Computed properties of CuPS2 (Pnma)

This crystal was derived from CuSbS2 (Pnma) by replacing Sb by P.

Method
Structure relaxed by PBE+D3(BJ) in the program GPAW. Also run on that structure: the hybrid HSE06 (VASP) and r2SCAN+rVV10 (VASP).

Computing times, on virtual CPUs of a shared server
Method | k-points | One run
PBE+D3(BJ) (GPAW) | 4×7×2 | 2.7 min on 4 CPUs
r2SCAN+rVV10 (VASP) | 4×7×2 | not given
HSE06 (VASP) | 2×4×1 | not given
One run is the wall time to compute the 16-atom cell from scratch, at fixed geometry with those k-points, plus any analysis of its bands, orbitals and charges, which differs between methods.

The HSE06 k-mesh misses a band edge, which was reached by a step of 0.18 eV along the PBE+D3(BJ) bands. The formation energy's elemental references include orthorhombic P and the S8 molecule. In r2SCAN+rVV10, the conduction edge lies off the points of symmetry and was only roughly located, which at times puts the electron mass 10% or more off. In r2SCAN+rVV10, the valence edge lies off the points of symmetry and was only roughly located, which at times puts the hole mass 10% or more off.

Properties
Property | Method and value
Band gap (eV) | PBE+D3(BJ) gives 0.25, HSE06 gives 1.05, r2SCAN+rVV10 gives 0.44
Formation energy (eV/atom) | PBE+D3(BJ) gives −0.191
Volume per atom (Å³) | PBE+D3(BJ) gives 17.54
Harmonic-mean electron mass (m_e) | r2SCAN+rVV10 gives 0.380
Harmonic-mean hole mass (m_e) | r2SCAN+rVV10 gives 1.06

Structure
data_CuPS2
_symmetry_space_group_name_H-M 'Pnma'
_symmetry_Int_Tables_number 62
_cell_length_a 5.765
_cell_length_b 3.459
_cell_length_c 14.074
_cell_angle_alpha 90
_cell_angle_beta 90
_cell_angle_gamma 90
loop_
_atom_site_label
_atom_site_fract_x
_atom_site_fract_y
_atom_site_fract_z
S1 0.1241 0.25 0.5895
S2 0.3417 0.25 0.3302
Cu1 0.2309 0.25 0.1765
P1 0.2386 0.75 0.4302

Cu has 4 S at 2.25 to 2.28 Å; P has 3 S at 2.11 to 2.31 Å.